Relaxed structures: WMo7N4

One point defect at a time was put into WMo7N4: Mo vacancy (site 4 of 7); Mo vacancy (site 6 of 7); W-on-Mo antisite (site 7 of 7). The perfect cell has 24 atoms. Its lattice was held, and the atoms relaxed.

WMo7N4 (Pmm2), relaxed in r2SCAN (VASP):
{"group": "Pmm2", "cell": {"a": 4.21, "b": 4.238, "c": 8.142}, "sites": [["Mo", "1a", 0, 0, 0.251], ["Mo", "1a", 0, 0, 0.7728], ["Mo", "1b", 0, 0.5, 0.4991], ["Mo", "1b", 0, 0.5, 0.9794], ["Mo", "1c", 0.5, 0, 0.9977], ["Mo", "1d", 0.5, 0.5, 0.2714], ["Mo", "1d", 0.5, 0.5, 0.7501], ["N", "1a", 0, 0, 0.5136], ["N", "1b", 0, 0.5, 0.2378], ["N", "1c", 0.5, 0, 0.7367], ["N", "1d", 0.5, 0.5, 0.0115], ["W", "1c", 0.5, 0, 0.4788]]}

WMo7N4 (Pmm2), relaxed in PBEsol (Quantum ESPRESSO):
{"group": "Pmm2", "cell": {"a": 4.178, "b": 4.201, "c": 8.09}, "sites": [["Mo", "1a", 0, 0, 0.2513], ["Mo", "1a", 0, 0, 0.7706], ["Mo", "1b", 0, 0.5, 0.4988], ["Mo", "1b", 0, 0.5, 0.9819], ["Mo", "1c", 0.5, 0, 0.9976], ["Mo", "1d", 0.5, 0.5, 0.2685], ["Mo", "1d", 0.5, 0.5, 0.7505], ["N", "1a", 0, 0, 0.5124], ["N", "1b", 0, 0.5, 0.2391], ["N", "1c", 0.5, 0, 0.7385], ["N", "1d", 0.5, 0.5, 0.0101], ["W", "1c", 0.5, 0, 0.4808]]}

A neutral Mo vacancy (site 4 of 7) in WMo7N4 (Pmm2), 24-atom cell, relaxed in r2SCAN (VASP):
23
Lattice="-4.2385 4.2095 0 4.2385 4.2095 0 0 -4.2095 -8.1416" pbc="T T T"
Mo 0 -2.213 -8.102
Mo 0 2.213 -8.102
Mo -2.134 0 -8.031
Mo 2.134 0 -8.031
Mo 0 0 -6.311
Mo 0 4.21 -6.261
Mo -2.119 2.105 -6.1
Mo 2.119 2.105 -6.1
N 0 -2.092 -5.983
N 0 2.092 -5.983
N 0 0 -4.182
Mo -2.121 4.21 -4.051
N 0 4.21 -4.093
Mo 2.121 4.21 -4.051
W 0 2.158 -3.887
W 0 6.261 -3.887
Mo -2.119 2.105 -2.217
Mo 2.119 2.105 -2.217
Mo 0 0 -2.054
N -2.095 4.21 -1.978
N 2.095 4.21 -1.978
N -2.119 2.105 -0.1
N 2.119 2.105 -0.1

A neutral Mo vacancy (site 4 of 7) in WMo7N4 (Pmm2), 24-atom cell, relaxed in PBEsol (Quantum ESPRESSO):
23
Lattice="-4.2005 4.1777 0 4.2005 4.1777 0 0 -4.1777 -8.0902" pbc="T T T"
Mo 0 -2.178 -8.057
Mo 0 2.178 -8.057
Mo -2.117 0 -8.007
Mo 2.117 0 -8.007
Mo 0 0 -6.24
Mo 0 4.178 -6.202
Mo -2.1 2.089 -6.059
Mo 2.1 2.089 -6.059
N 0 -2.081 -5.967
N 0 2.081 -5.967
N 0 0 -4.144
Mo -2.099 4.178 -4.029
N 0 4.178 -4.048
Mo 2.099 4.178 -4.029
W 0 2.138 -3.885
W 0 6.217 -3.885
Mo -2.1 2.089 -2.166
Mo 2.1 2.089 -2.166
Mo 0 0 -2.044
N -2.068 4.178 -1.983
N 2.068 4.178 -1.983
N -2.1 2.089 -0.079
N 2.1 2.089 -0.079

A neutral Mo vacancy (site 6 of 7) in WMo7N4 (Pmm2), 24-atom cell, relaxed in r2SCAN (VASP):
23
Lattice="-4.2385 4.2095 0 4.2385 4.2095 0 0 -4.2095 -8.1416" pbc="T T T"
N 2.119 2.105 -8.082
N -2.119 2.105 -7.992
Mo 0 0 -6.3
Mo 0 4.21 -6.3
N 0.009 -2.105 -6.086
N -0.009 2.105 -6.086
Mo -2.119 2.105 -5.864
Mo 2.119 2.105 -5.897
N 0 0 -4.175
N 0 4.21 -4.175
Mo -2.119 0.014 -4.117
Mo 2.119 -0.014 -4.117
W 0.051 2.105 -3.955
W -0.051 6.314 -3.955
Mo 0 0 -2.041
N -2.119 4.165 -2.033
Mo 0 4.21 -2.041
N 2.119 4.254 -2.033
Mo 2.119 2.105 -1.941
Mo -0.032 2.105 -0.082
Mo 0.032 6.314 -0.082
Mo -2.119 4.197 -0.01
Mo 2.119 4.222 -0.01

A neutral Mo vacancy (site 6 of 7) in WMo7N4 (Pmm2), 24-atom cell, relaxed in PBEsol (Quantum ESPRESSO):
23
Lattice="-4.2005 4.1777 0 4.2005 4.1777 0 0 -4.1777 -8.0902" pbc="T T T"
N 2.1 2.089 -8.064
N -2.1 2.089 -7.973
Mo 0 0 -6.233
Mo 0 4.178 -6.233
N 0.005 -2.089 -6.039
N -0.005 2.089 -6.039
Mo -2.1 2.089 -5.879
Mo 2.1 2.089 -5.9
Mo -2.1 0.005 -4.081
N 0 0 -4.138
Mo 2.1 -0.005 -4.081
N 0 4.178 -4.138
W 0.048 2.089 -3.935
W -0.048 6.266 -3.935
Mo 0 0 -2.027
Mo 2.1 2.089 -1.952
N -2.1 4.129 -2.016
Mo 0 4.178 -2.027
N 2.1 4.226 -2.016
Mo -0.035 2.089 -0.051
Mo 0.035 6.266 -0.051
Mo -2.1 4.167 -0.008
Mo 2.1 4.188 -0.008

A neutral W-on-Mo antisite (site 7 of 7) in WMo7N4 (Pmm2), 24-atom cell, relaxed in r2SCAN (VASP):
24
Lattice="-4.2385 4.2095 0 4.2385 4.2095 0 0 -4.2095 -8.1416" pbc="T T T"
Mo -0.016 -2.105 -8.134
Mo 0.016 2.105 -8.134
Mo -2.119 0.003 -7.974
Mo 2.119 -0.003 -7.974
Mo 0 0 -6.294
Mo 0 4.21 -6.294
W -2.119 2.105 -6.08
Mo 2.119 2.105 -6.108
N 0.006 -2.105 -6.004
N -0.006 2.105 -6.004
N 0 0 -4.182
N 0 4.21 -4.182
Mo -2.119 0.02 -4.073
Mo -2.119 4.19 -4.073
W -0.014 2.105 -3.897
W 0.014 6.314 -3.897
Mo -2.119 2.105 -2.208
Mo 2.119 2.105 -2.191
Mo 0 0 -2.046
Mo 0 4.21 -2.046
N -2.119 4.21 -1.94
N 2.119 4.209 -1.94
N -2.119 2.105 -0.098
N 2.119 2.105 -0.065

A neutral W-on-Mo antisite (site 7 of 7) in WMo7N4 (Pmm2), 24-atom cell, relaxed in PBEsol (Quantum ESPRESSO):
24
Lattice="-4.2005 4.1777 0 4.2005 4.1777 0 0 -4.1777 -8.0902" pbc="T T T"
Mo -0.013 -2.089 -8.081
Mo 0.013 2.089 -8.081
Mo -2.1 0.002 -7.945
Mo 2.1 -0.002 -7.945
Mo 0 0 -6.236
Mo 0 4.178 -6.236
Mo 2.1 2.089 -6.077
N 0 -2.089 -5.979
W -2.1 2.089 -6.044
N 0 2.089 -5.979
N 0 0 -4.146
N 0 4.178 -4.146
Mo -2.1 0.013 -4.042
Mo -2.1 4.165 -4.042
W -0.008 2.089 -3.888
W 0.008 6.266 -3.888
Mo -2.1 2.089 -2.173
Mo 2.1 2.089 -2.153
Mo 0 0 -2.034
Mo 0 4.178 -2.034
N -2.1 4.177 -1.938
N 2.1 4.179 -1.938
N -2.1 2.089 -0.089
N 2.1 2.089 -0.058
